Relaxed structures: CoSi2

In CoSi2, a fraction x of the Si atoms was replaced by Sn. Every composition used one cell of 12 atoms with 8 of these sites, and the atoms and the lattice relaxed.

CoSi2 (Fm-3m), relaxed in r2SCAN-L (VASP):
{"group": "Fm-3m", "cell": {"a": 5.327}, "sites": [["Co", "4a", 0, 0, 0], ["Si", "8c", 0.25, 0.25, 0.25]]}

Co4SnSi7 (P-43m), relaxed in PBEsol (VASP):
{"group": "P-43m", "cell": {"a": 5.426}, "sites": [["Co", "4e", 0.2605, 0.2605, 0.2605], ["Si", "1b", 0.5, 0.5, 0.5], ["Si", "3c", 0, 0.5, 0.5], ["Si", "3d", 0, 0, 0.5], ["Sn", "1a", 0, 0, 0]]}

Co4SnSi7 (P-43m), relaxed in LDA (GPAW):
{"group": "P-43m", "cell": {"a": 5.395}, "sites": [["Co", "4e", 0.2602, 0.2602, 0.2602], ["Si", "1b", 0.5, 0.5, 0.5], ["Si", "3c", 0, 0.5, 0.5], ["Si", "3d", 0, 0, 0.5], ["Sn", "1a", 0, 0, 0]]}

Co4SnSi7 (P-43m), relaxed in r2SCAN-L (VASP):
{"group": "P-43m", "cell": {"a": 5.448}, "sites": [["Co", "4e", 0.2608, 0.2608, 0.2608], ["Si", "1b", 0.5, 0.5, 0.5], ["Si", "3c", 0, 0.5, 0.5], ["Si", "3d", 0, 0, 0.5], ["Sn", "1a", 0, 0, 0]]}

CoSnSi (F-43m), relaxed in PBEsol (VASP):
{"group": "F-43m", "cell": {"a": 5.748}, "sites": [["Co", "4a", 0, 0, 0], ["Si", "4c", 0.25, 0.25, 0.25], ["Sn", "4d", 0.25, 0.25, 0.75]]}

CoSnSi (F-43m), relaxed in LDA (GPAW):
{"group": "F-43m", "cell": {"a": 5.699}, "sites": [["Co", "4a", 0, 0, 0], ["Si", "4c", 0.25, 0.25, 0.25], ["Sn", "4d", 0.25, 0.25, 0.75]]}

Co2Sn3Si (Pn-3m), unstable to distortion according to a learned potential, relaxed in PBEsol (VASP):
{"group": "Pn-3m", "origin": 2, "cell": {"a": 5.948}, "sites": [["Co", "4c", 0, 0, 0.5], ["Si", "2a", 0.25, 0.25, 0.25], ["Sn", "6d", 0.25, 0.25, 0.75]]}

Co2Sn3Si (Pn-3m), unstable to distortion according to a learned potential, relaxed in LDA (GPAW):
{"group": "Pn-3m", "origin": 2, "cell": {"a": 5.889}, "sites": [["Co", "4c", 0, 0, 0.5], ["Si", "2a", 0.25, 0.25, 0.25], ["Sn", "6d", 0.25, 0.25, 0.75]]}

CoSn2 (Fm-3m), relaxed in r2SCAN (VASP):
{"group": "Fm-3m", "cell": {"a": 6.145}, "sites": [["Co", "4a", 0, 0, 0], ["Sn", "8c", 0.25, 0.25, 0.25]]}

CoSn2 (Fm-3m), relaxed in PBEsol (VASP):
{"group": "Fm-3m", "cell": {"a": 6.116}, "sites": [["Co", "4a", 0, 0, 0], ["Sn", "8c", 0.25, 0.25, 0.25]]}

CoSn2 (Fm-3m), relaxed in LDA (GPAW):
{"group": "Fm-3m", "cell": {"a": 6.05}, "sites": [["Co", "4a", 0, 0, 0], ["Sn", "8c", 0.25, 0.25, 0.25]]}
